Pt4Si (P4/nmm)

The starting structure is a calculated one, made by putting other elements into a structure from the Materials Project or the Crystallography Open Database and relaxing it with the learned potential PET-OMat.

Our DFT code relaxed the cell in r2SCAN, with our DFT code's soft PAW datasets, plane waves to 500 eV, Gaussian smearing of 0.1 eV. That geometry also served for the hybrid HSE06 (our DFT code). A copy was also relaxed with PBEsol (our DFT code) and the machine-learned potential SevenNet-0.

Computing times, on virtual CPUs of a shared AMD EPYC server
Method | k-points | One run
r2SCAN (our DFT code) | 9×9×4 | 68 s on 1 CPU
r2SCAN (VASP) | 9×9×4 | not given
PBEsol (our DFT code) | 9×9×4 | 51 s on 1 CPU
OFR2 (VASP) | 9×9×4 | not given
r2SCAN+D3(BJ) (our DFT code) | 9×9×4 | 2.1 min on 1 CPU
HSE06 (our DFT code) | 9×9×4 | 74 s on 8 CPUs
HSEsol (our DFT code) | 9×9×4 | 58 s on 8 CPUs
SevenNet-0 | n/a | under 1 s on 1 CPU
One run is the wall time to compute the 10-atom cell from scratch, at fixed geometry with those k-points, plus any analysis of its bands, orbitals and charges, which differs between methods.

HSE06 tends to make a metal's bands too wide and its moments too large, so a GGA is often nearer to measurement. The density of states is a broadened average over interpolated bands, and can be 20% or more from the value at the Fermi level itself.

The crystal is tetragonal, P4/nmm (No. 129, origin choice 1), with a = 3.951 Å, c = 9.857 Å. Its sites are Si 2c (1/2, 0, 0.150); Pt 2a (0, 0, 0), 2c (1/2, 0, 0.500), 4f (0, 0, 0.290).

At 0 K, PBEsol finds no imaginary vibration at the zone centre.

Property | r2SCAN | HSE06 | PBEsol | SevenNet-0
Formation energy (eV/atom) | −0.479 | n/a | −0.456 | −0.445
Volume per atom (Å³) | 15.39 | n/a | 15.18 | 15.74
Bulk modulus (GPa) | n/a | n/a | 251 | 228
Density of states at E_F (states/eV per atom) | 0.53 | 0.39 | 0.60 | n/a
Shear modulus (GPa) | n/a | n/a | 78 | 46
Debye temperature from elasticity (K) | n/a | n/a | 285 | 220
Highest phonon at Γ (cm⁻¹) | n/a | n/a | 417 | 370

It has no band gap in r2SCAN, and the states at the Fermi level are mainly Pt d. It has none in HSE06 or HSEsol either. With 12×12×5 k-points in place of 9×9×4, r2SCAN gives a density of states at E_F of 0.47 states/eV per atom.